Relaxed structures: CoNiCu

In CoNiCu, every Co atom was replaced by Mo, Ru or Ir. Each began in the structure of CoNiCu, and the atoms and the lattice relaxed within its symmetry.

MoNiCu (P3m1), held on the lattice of CoNiCu, relaxed in PBE (VASP):
{"group": "P3m1", "cell": {"a": 2.503, "c": 6.21}, "sites": [["Cu", "1c", "2/3", "1/3", 0.681], ["Mo", "1a", 0, 0, 0.3265], ["Ni", "1b", "1/3", "2/3", 0.9925]]}
